Relaxed structures: Ga3AlPSb3

The outermost plane of Sb on both faces of a (11-20) film of Ga3AlPSb3 was replaced by As or Bi. The film has 32 atoms in its cell. They relaxed, at the in-plane lattice that an earlier step gave it.

A (11-20) film of Ga3AlPSb3, about 8 Å thick (on the ordered crystal's own axes), relaxed in PBEsol:
32
Lattice="13.8287 0 0 0 7.2627 0 0 0 19.29" pbc="T T F"
Sb 1.03 3.461 6.112
Sb 7.656 3.519 6.101
Sb 11.304 6.209 6.144
P 4.322 6.025 6.724
Ga 10.092 4.043 6.911
Ga 13.737 5.648 6.963
Ga 6.557 5.648 7.076
Al 3.351 3.97 7.249
Ga 0.119 2.523 8.422
Ga 6.82 2.551 8.433
Ga 10.433 7.183 8.459
Sb 7.773 0.071 8.644
P 4.429 2.378 8.635
Sb 11.293 2.424 8.585
Sb 1.048 0.047 8.658
Al 3.759 7.242 8.661
Al 3.759 3.611 10.629
Sb 1.048 3.679 10.632
Sb 7.773 3.702 10.646
P 4.429 6.009 10.655
Sb 11.293 6.055 10.705
Ga 10.433 3.552 10.831
Ga 0.119 6.155 10.868
Ga 6.82 6.182 10.857
Al 3.351 0.339 12.041
Ga 6.557 2.016 12.214
Ga 13.737 2.017 12.328
Ga 10.092 0.412 12.379
P 4.322 2.394 12.566
Sb 11.304 2.578 13.146
Sb 1.03 7.093 13.178
Sb 7.656 7.15 13.189

A (11-20) film of Ga3AlPSb3, about 8 Å thick (on the ordered crystal's own axes), with As for the outermost Sb, relaxed in PBEsol:
32
Lattice="13.8287 0 0 0 7.2627 0 0 0 20.0873" pbc="T T F"
As 1.025 3.582 6.798
As 7.719 3.636 6.772
As 11.316 6.028 6.814
P 4.342 5.999 7.135
Ga 10.018 4.088 7.443
Ga 13.625 5.545 7.481
Ga 6.575 5.607 7.517
Al 3.25 4.02 7.715
Sb 11.31 2.36 8.927
Ga 0.147 2.561 8.853
Ga 6.861 2.605 8.857
Ga 10.49 7.099 8.883
Sb 1.034 0.061 8.989
Sb 7.807 0.1 8.985
P 4.433 2.404 9.006
Al 3.768 7.249 9.053
Al 3.768 3.618 11.034
Sb 1.034 3.693 11.098
Sb 7.807 3.731 11.102
P 4.433 6.036 11.081
Ga 10.49 3.467 11.205
Sb 11.31 5.992 11.161
Ga 0.147 6.192 11.235
Ga 6.861 6.237 11.23
Al 3.25 0.388 12.373
Ga 10.018 0.457 12.644
Ga 13.625 1.914 12.606
Ga 6.575 1.975 12.57
P 4.342 2.367 12.952
As 7.719 0.004 13.315
As 11.316 2.397 13.273
As 1.025 7.213 13.289

A (11-20) film of Ga3AlPSb3, about 8 Å thick (on the ordered crystal's own axes), with Bi for the outermost Sb, relaxed in PBEsol:
32
Lattice="13.8287 0 0 0 7.2627 0 0 0 20.0873" pbc="T T F"
Bi 1.022 3.406 6.378
Bi 7.636 3.47 6.373
Bi 11.297 6.295 6.417
P 4.315 6.023 7.127
Ga 10.126 4.04 7.265
Ga 13.781 5.682 7.316
Ga 6.554 5.646 7.474
Al 3.367 3.947 7.624
Ga 0.114 2.515 8.807
Ga 6.807 2.541 8.815
Ga 10.416 7.212 8.846
P 4.424 2.369 9.042
Sb 11.289 2.449 9.004
Sb 1.054 0.043 9.081
Sb 7.76 0.064 9.065
Al 3.759 7.24 9.064
Al 3.759 3.609 11.024
Sb 1.054 3.675 11.006
Sb 7.76 3.696 11.023
P 4.424 6.001 11.046
Sb 11.289 6.08 11.083
Ga 10.416 3.58 11.242
Ga 0.114 6.147 11.281
Ga 6.807 6.172 11.273
Al 3.367 0.316 12.463
Ga 6.554 2.015 12.614
Ga 10.126 0.408 12.822
Ga 13.781 2.051 12.772
P 4.315 2.392 12.96
Bi 11.297 2.664 13.67
Bi 1.022 7.037 13.709
Bi 7.636 7.102 13.714
